Relaxed structures: Ta2Ru3Pd3

In Ta2Ru3Pd3, one Pd atom in 12 (next to 2 Pd, 6 Ru and 4 Ta) was replaced by Ag or In. All runs used one cell of 32 atoms, in which the atoms and the lattice relaxed.

Ta2Ru3Pd3 (Pmmm), relaxed in r2SCAN:
{"group": "Pmmm", "cell": {"a": 3.892, "b": 4.002, "c": 7.585}, "sites": [["Pd", "1g", 0, 0.5, 0.5], ["Pd", "2t", 0.5, 0.5, 0.2497], ["Ru", "1b", 0.5, 0, 0], ["Ru", "1d", 0.5, 0, 0.5], ["Ru", "1e", 0, 0.5, 0], ["Ta", "2q", 0, 0, 0.2439]]}

Ta2Ru3Pd3 (Pmmm), relaxed in PBEsol:
{"group": "Pmmm", "cell": {"a": 3.87, "b": 3.971, "c": 7.57}, "sites": [["Pd", "1g", 0, 0.5, 0.5], ["Pd", "2t", 0.5, 0.5, 0.2497], ["Ru", "1b", 0.5, 0, 0], ["Ru", "1d", 0.5, 0, 0.5], ["Ru", "1e", 0, 0.5, 0], ["Ta", "2q", 0, 0, 0.2443]]}

Ta2Ru3Pd3 (Pmmm), relaxed in HSE06:
{"group": "Pmmm", "cell": {"a": 3.88, "b": 3.993, "c": 7.546}, "sites": [["Pd", "1g", 0, 0.5, 0.5], ["Pd", "2t", 0.5, 0.5, 0.2496], ["Ru", "1b", 0.5, 0, 0], ["Ru", "1d", 0.5, 0, 0.5], ["Ru", "1e", 0, 0.5, 0], ["Ta", "2q", 0, 0, 0.2435]]}

Ag substituting for Pd (next to 2 Pd, 6 Ru and 4 Ta) in Ta2Ru3Pd3 (Pmmm), 1 in 12, relaxed in r2SCAN:
{"group": "Fmm2", "cell": {"a": 8.027, "b": 15.639, "c": 15.119}, "sites": [["Ag", "4a", 0, 0, 0.4998], ["Pd", "4a", 0, 0, 0.0004], ["Pd", "4a", 0, 0, 0.2503], ["Pd", "4a", 0, 0, 0.7489], ["Pd", "8c", 0, 0.1251, 0.8746], ["Pd", "8c", 0, 0.1254, 0.3748], ["Pd", "8c", 0, 0.2496, 0.5004], ["Pd", "8c", 0, 0.25, 0.2498], ["Ru", "8b", 0.25, 0.25, 0.1251], ["Ru", "8b", 0.25, 0.25, 0.375], ["Ru", "8c", 0, 0.125, 0.1254], ["Ru", "8c", 0, 0.1258, 0.6256], ["Ru", "8d", 0.2481, 0, 0.8743], ["Ru", "8d", 0.2493, 0, 0.1249], ["Ta", "16e", 0.2462, 0.1267, 0.0034], ["Ta", "16e", 0.25, 0.1248, 0.7469]]}

Ag substituting for Pd (next to 2 Pd, 6 Ru and 4 Ta) in Ta2Ru3Pd3 (Pmmm), 1 in 12, relaxed in PBEsol:
{"group": "Fmm2", "cell": {"a": 7.963, "b": 15.544, "c": 15.098}, "sites": [["Ag", "4a", 0, 0, 0.4999], ["Pd", "4a", 0, 0, 0.0004], ["Pd", "4a", 0, 0, 0.2502], ["Pd", "4a", 0, 0, 0.7489], ["Pd", "8c", 0, 0.1252, 0.8746], ["Pd", "8c", 0, 0.1255, 0.3747], ["Pd", "8c", 0, 0.2496, 0.5004], ["Pd", "8c", 0, 0.25, 0.7498], ["Ru", "8b", 0.25, 0.25, 0.1251], ["Ru", "8b", 0.25, 0.25, 0.375], ["Ru", "8c", 0, 0.1251, 0.1253], ["Ru", "8c", 0, 0.1257, 0.6255], ["Ru", "8d", 0.2483, 0, 0.8744], ["Ru", "8d", 0.2493, 0, 0.125], ["Ta", "16e", 0.2464, 0.1266, 0.0031], ["Ta", "16e", 0.25, 0.1248, 0.2471]]}

Ag substituting for Pd (next to 2 Pd, 6 Ru and 4 Ta) in Ta2Ru3Pd3 (Pmmm), 1 in 12, relaxed in HSE06:
{"group": "Fmm2", "cell": {"a": 8.011, "b": 15.594, "c": 15.039}, "sites": [["Ag", "4a", 0, 0, 0.0001], ["Pd", "4a", 0, 0, 0.2499], ["Pd", "4a", 0, 0, 0.4996], ["Pd", "4a", 0, 0, 0.7511], ["Pd", "8c", 0, 0.1251, 0.6256], ["Pd", "8c", 0, 0.1255, 0.1254], ["Pd", "8c", 0, 0.2497, 0.9995], ["Pd", "8c", 0, 0.25, 0.2502], ["Ru", "8b", 0.25, 0.25, 0.1249], ["Ru", "8b", 0.25, 0.25, 0.3749], ["Ru", "8c", 0, 0.125, 0.3744], ["Ru", "8c", 0, 0.126, 0.8743], ["Ru", "8d", 0.2484, 0, 0.6259], ["Ru", "8d", 0.2494, 0, 0.3752], ["Ta", "16e", 0.2459, 0.1268, 0.4964], ["Ta", "16e", 0.2498, 0.1247, 0.7533]]}

In substituting for Pd (next to 2 Pd, 6 Ru and 4 Ta) in Ta2Ru3Pd3 (Pmmm), 1 in 12, relaxed in r2SCAN:
{"group": "Fmm2", "cell": {"a": 8.072, "b": 15.75, "c": 15.036}, "sites": [["In", "4a", 0, 0, 0.0008], ["Pd", "4a", 0, 0, 0.2491], ["Pd", "4a", 0, 0, 0.4994], ["Pd", "4a", 0, 0, 0.7526], ["Pd", "8c", 0, 0.1254, 0.6259], ["Pd", "8c", 0, 0.1262, 0.1251], ["Pd", "8c", 0, 0.249, 0.9996], ["Pd", "8c", 0, 0.2498, 0.2503], ["Ru", "8b", 0.25, 0.25, 0.1253], ["Ru", "8b", 0.25, 0.25, 0.3741], ["Ru", "8c", 0, 0.125, 0.374], ["Ru", "8c", 0, 0.1266, 0.8748], ["Ru", "8d", 0.2457, 0, 0.6253], ["Ru", "8d", 0.248, 0, 0.3749], ["Ta", "16e", 0.24, 0.1297, 0.4964], ["Ta", "16e", 0.2498, 0.1243, 0.7536]]}

In substituting for Pd (next to 2 Pd, 6 Ru and 4 Ta) in Ta2Ru3Pd3 (Pmmm), 1 in 12, relaxed in PBEsol:
{"group": "Fmm2", "cell": {"a": 8.008, "b": 15.647, "c": 15.021}, "sites": [["In", "4a", 0, 0, 0.4992], ["Pd", "4a", 0, 0, 0.0007], ["Pd", "4a", 0, 0, 0.2509], ["Pd", "4a", 0, 0, 0.7474], ["Pd", "8c", 0, 0.1254, 0.8741], ["Pd", "8c", 0, 0.1263, 0.3748], ["Pd", "8c", 0, 0.2489, 0.5004], ["Pd", "8c", 0, 0.2499, 0.2497], ["Ru", "8b", 0.25, 0.25, 0.1259], ["Ru", "8b", 0.25, 0.25, 0.3747], ["Ru", "8c", 0, 0.125, 0.1258], ["Ru", "8c", 0, 0.1265, 0.6253], ["Ru", "8d", 0.2456, 0, 0.8745], ["Ru", "8d", 0.2478, 0, 0.1253], ["Ta", "16e", 0.2403, 0.1294, 0.0034], ["Ta", "16e", 0.25, 0.1244, 0.7468]]}

In substituting for Pd (next to 2 Pd, 6 Ru and 4 Ta) in Ta2Ru3Pd3 (Pmmm), 1 in 12, relaxed in HSE06:
{"group": "Fmm2", "cell": {"a": 8.054, "b": 15.712, "c": 14.952}, "sites": [["In", "4a", 0, 0, 0.0005], ["Pd", "4a", 0, 0, 0.2491], ["Pd", "4a", 0, 0, 0.4994], ["Pd", "4a", 0, 0, 0.7526], ["Pd", "8c", 0, 0.1254, 0.6261], ["Pd", "8c", 0, 0.1262, 0.125], ["Pd", "8c", 0, 0.2491, 0.9992], ["Pd", "8c", 0, 0.2496, 0.2504], ["Ru", "8b", 0.25, 0.25, 0.1251], ["Ru", "8b", 0.25, 0.25, 0.3741], ["Ru", "8c", 0, 0.1247, 0.3738], ["Ru", "8c", 0, 0.1267, 0.8748], ["Ru", "8d", 0.2463, 0, 0.6255], ["Ru", "8d", 0.2483, 0, 0.3751], ["Ta", "16e", 0.2396, 0.1298, 0.4962], ["Ta", "16e", 0.2493, 0.1243, 0.7539]]}
